Relaxed structures: FeNi5

In FeNi5, one Fe atom in 6 was replaced by Pt or Au. All runs used one cell of 36 atoms, in which the atoms and the lattice relaxed.

FeNi5 (Amm2), spin-polarized, relaxed in r2SCAN:
{"group": "Amm2", "cell": {"a": 4.035, "b": 2.473, "c": 12.88}, "sites": [["Fe", "2a", 0, 0, 0.0003], ["Ni", "2a", 0, 0, 0.3341], ["Ni", "2a", 0, 0, 0.6684], ["Ni", "2b", 0.5, 0, 0.2229], ["Ni", "2b", 0.5, 0, 0.5583], ["Ni", "2b", 0.5, 0, 0.8886]]}

FeNi5 (Amm2), spin-polarized, relaxed in r2SCAN+rVV10:
{"group": "Amm2", "cell": {"a": 4.022, "b": 2.464, "c": 12.835}, "sites": [["Fe", "2a", 0, 0, 0.0003], ["Ni", "2a", 0, 0, 0.334], ["Ni", "2a", 0, 0, 0.6684], ["Ni", "2b", 0.5, 0, 0.223], ["Ni", "2b", 0.5, 0, 0.5583], ["Ni", "2b", 0.5, 0, 0.8886]]}

Pt substituting for Fe in FeNi5 (Amm2), 1 in 6, spin-polarized, relaxed in r2SCAN:
{"group": "Imm2", "cell": {"a": 7.45, "b": 8.118, "c": 12.917}, "sites": [["Fe", "2a", 0, 0, 0.6665], ["Fe", "4c", 0.1631, 0, 0.1671], ["Fe", "4c", 0.1656, 0.5, 0.1664], ["Ni", "2a", 0, 0, 0.0013], ["Ni", "2a", 0, 0, 0.335], ["Ni", "2b", 0, 0.5, 0.001], ["Ni", "2b", 0, 0.5, 0.3338], ["Ni", "4c", 0.1673, 0, 0.8349], ["Ni", "4c", 0.1681, 0, 0.5002], ["Ni", "4c", 0.1695, 0.5, 0.4979], ["Ni", "4c", 0.17, 0.5, 0.8378], ["Ni", "4d", 0, 0.244, 0.5545], ["Ni", "4d", 0, 0.2491, 0.2247], ["Ni", "4d", 0, 0.2499, 0.8902], ["Ni", "8e", 0.1662, 0.2498, 0.39], ["Ni", "8e", 0.1664, 0.25, 0.0549], ["Ni", "8e", 0.1673, 0.2447, 0.726], ["Pt", "2b", 0, 0.5, 0.6673]]}

Pt substituting for Fe in FeNi5 (Amm2), 1 in 6, spin-polarized, relaxed in PBEsol:
{"group": "Imm2", "cell": {"a": 7.419, "b": 8.061, "c": 12.838}, "sites": [["Fe", "2b", 0, 0.5, 0.6665], ["Fe", "4c", 0.1624, 0.5, 0.1672], ["Fe", "4c", 0.1658, 0, 0.1665], ["Ni", "2a", 0, 0, 0.002], ["Ni", "2a", 0, 0, 0.3335], ["Ni", "2b", 0, 0.5, 0.0014], ["Ni", "2b", 0, 0.5, 0.3349], ["Ni", "4c", 0.1669, 0.5, 0.8345], ["Ni", "4c", 0.1678, 0.5, 0.5011], ["Ni", "4c", 0.1693, 0, 0.4981], ["Ni", "4c", 0.1699, 0, 0.8372], ["Ni", "4d", 0, 0.2502, 0.224], ["Ni", "4d", 0, 0.2504, 0.8904], ["Ni", "4d", 0, 0.2557, 0.5545], ["Ni", "8e", 0.1662, 0.2498, 0.3898], ["Ni", "8e", 0.1664, 0.25, 0.0558], ["Ni", "8e", 0.1683, 0.2551, 0.7252], ["Pt", "2a", 0, 0, 0.6674]]}

Au substituting for Fe in FeNi5 (Amm2), 1 in 6, spin-polarized, relaxed in r2SCAN:
{"group": "Imm2", "cell": {"a": 7.467, "b": 8.13, "c": 12.928}, "sites": [["Au", "2a", 0, 0, 0.668], ["Fe", "2b", 0, 0.5, 0.6665], ["Fe", "4c", 0.1598, 0.5, 0.1673], ["Fe", "4c", 0.1646, 0, 0.1663], ["Ni", "2a", 0, 0, 0.0012], ["Ni", "2a", 0, 0, 0.3339], ["Ni", "2b", 0, 0.5, 0.0005], ["Ni", "2b", 0, 0.5, 0.3361], ["Ni", "4c", 0.1678, 0.5, 0.8347], ["Ni", "4c", 0.1691, 0.5, 0.5008], ["Ni", "4c", 0.1713, 0, 0.4967], ["Ni", "4c", 0.1717, 0, 0.8389], ["Ni", "4d", 0, 0.2497, 0.8895], ["Ni", "4d", 0, 0.2506, 0.2251], ["Ni", "4d", 0, 0.2583, 0.5529], ["Ni", "8e", 0.1661, 0.2501, 0.3899], ["Ni", "8e", 0.1662, 0.2505, 0.0551], ["Ni", "8e", 0.1682, 0.2578, 0.7262]]}

Au substituting for Fe in FeNi5 (Amm2), 1 in 6, spin-polarized, relaxed in PBEsol:
{"group": "Imm2", "cell": {"a": 7.43, "b": 8.078, "c": 12.848}, "sites": [["Au", "2a", 0, 0, 0.6678], ["Fe", "2b", 0, 0.5, 0.6667], ["Fe", "4c", 0.1594, 0.5, 0.1674], ["Fe", "4c", 0.1653, 0, 0.1666], ["Ni", "2a", 0, 0, 0.0022], ["Ni", "2a", 0, 0, 0.3335], ["Ni", "2b", 0, 0.5, 0.001], ["Ni", "2b", 0, 0.5, 0.3356], ["Ni", "4c", 0.1668, 0.5, 0.8347], ["Ni", "4c", 0.1686, 0.5, 0.5017], ["Ni", "4c", 0.171, 0, 0.4971], ["Ni", "4c", 0.1717, 0, 0.8385], ["Ni", "4d", 0, 0.2498, 0.8897], ["Ni", "4d", 0, 0.2499, 0.2241], ["Ni", "4d", 0, 0.2578, 0.5534], ["Ni", "8e", 0.1662, 0.2497, 0.3897], ["Ni", "8e", 0.1663, 0.2503, 0.0558], ["Ni", "8e", 0.1699, 0.2574, 0.7251]]}

Au substituting for Fe in FeNi5 (Amm2), 1 in 6, spin-polarized, relaxed in r2SCAN+rVV10:
{"group": "Imm2", "cell": {"a": 7.44, "b": 8.101, "c": 12.882}, "sites": [["Au", "2a", 0, 0, 0.6679], ["Fe", "2b", 0, 0.5, 0.6666], ["Fe", "4c", 0.1599, 0.5, 0.1673], ["Fe", "4c", 0.1646, 0, 0.1663], ["Ni", "2a", 0, 0, 0.0011], ["Ni", "2a", 0, 0, 0.3339], ["Ni", "2b", 0, 0.5, 0.0005], ["Ni", "2b", 0, 0.5, 0.3361], ["Ni", "4c", 0.1677, 0.5, 0.8347], ["Ni", "4c", 0.169, 0.5, 0.5008], ["Ni", "4c", 0.1711, 0, 0.4968], ["Ni", "4c", 0.1716, 0, 0.8389], ["Ni", "4d", 0, 0.2497, 0.8896], ["Ni", "4d", 0, 0.2507, 0.225], ["Ni", "4d", 0, 0.2582, 0.553], ["Ni", "8e", 0.1661, 0.2501, 0.3899], ["Ni", "8e", 0.1662, 0.2505, 0.0552], ["Ni", "8e", 0.1683, 0.2576, 0.7261]]}
